Relaxed structures: Bi3SbS3Te3

In Bi3SbS3Te3, a fraction x of the S atoms was replaced by Se. Every composition used one cell of 10 atoms with 3 of these sites, and the atoms and the lattice relaxed.

Bi3SbS3Te3 (Cm), relaxed in PBE+D3(BJ) (VASP):
{"group": "Cm", "cell": {"a": 19.665, "b": 4.172, "c": 7.203, "beta": 97.22}, "sites": [["Bi", "2a", 0.109, 0, 0.7037], ["Bi", "2a", 0.3909, 0.5, 0.3057], ["Bi", "2a", 0.3965, 0, 0.7915], ["S", "2a", 0.1778, 0, 0.38], ["S", "2a", 0.1789, 0.5, 0.9075], ["S", "2a", 0.3226, 0.5, 0.6085], ["Sb", "2a", 0.112, 0.5, 0.2019], ["Te", "2a", 0.0043, 0, 0.0049], ["Te", "2a", 0.0067, 0.5, 0.4981], ["Te", "2a", 0.3013, 0, 0.0982]]}
